Relaxed structures: TiNb2N3

In TiNb2N3, every Nb atom was replaced by V, Ta or W. Each began in the structure of TiNb2N3, and the atoms and the lattice relaxed within its symmetry.

TiNb2N3 (I4/mmm), unstable to distortion according to a learned potential, relaxed in rSCAN (VASP):
{"group": "I4/mmm", "cell": {"a": 3.079, "c": 13.051}, "sites": [["N", "2a", 0, 0, 0], ["N", "4e", 0, 0, 0.3409], ["Nb", "4e", 0, 0, 0.1709], ["Ti", "2b", 0, 0, 0.5]]}

TiTa2N3 (I4/mmm), relaxed in rSCAN (VASP):
{"group": "I4/mmm", "cell": {"a": 3.078, "c": 13.058}, "sites": [["N", "2a", 0, 0, 0], ["N", "4e", 0, 0, 0.3331], ["Ta", "4e", 0, 0, 0.1606], ["Ti", "2b", 0, 0, 0.5]]}

TiW2N3 (I4/mmm), relaxed in PBEsol (VASP):
{"group": "I4/mmm", "cell": {"a": 3.022, "c": 12.938}, "sites": [["N", "2a", 0, 0, 0], ["N", "4e", 0, 0, 0.327], ["Ti", "2b", 0, 0, 0.5], ["W", "4e", 0, 0, 0.1569]]}

TiV2N3 (I4/mmm), held on the lattice of TiNb2N3, relaxed in PBEsol (VASP):
{"group": "I4/mmm", "cell": {"a": 3.063, "c": 12.955}, "sites": [["N", "2a", 0, 0, 0], ["N", "4e", 0, 0, 0.3339], ["Ti", "2b", 0, 0, 0.5], ["V", "4e", 0, 0, 0.1772]]}
